Relaxed structures: Sr3AlNbO7

In Sr3AlNbO7, every Sr atom was replaced by Ca or Ba. Each began in the structure of Sr3AlNbO7, and the atoms and the lattice relaxed within its symmetry.

Ba3AlNbO7 (I4mm), held on the lattice of Sr3AlNbO7, relaxed in PBEsol (VASP):
{"group": "I4mm", "cell": {"a": 3.898, "c": 20.539}, "sites": [["Al", "2a", 0, 0, 0.0989], ["Ba", "2a", 0, 0, 0.307], ["Ba", "2a", 0, 0, 0.5096], ["Ba", "2a", 0, 0, 0.6809], ["Nb", "2a", 0, 0, 0.9075], ["O", "2a", 0, 0, 0.0001], ["O", "2a", 0, 0, 0.1895], ["O", "2a", 0, 0, 0.8111], ["O", "4b", 0, 0.5, 0.0935], ["O", "4b", 0, 0.5, 0.4042]]}
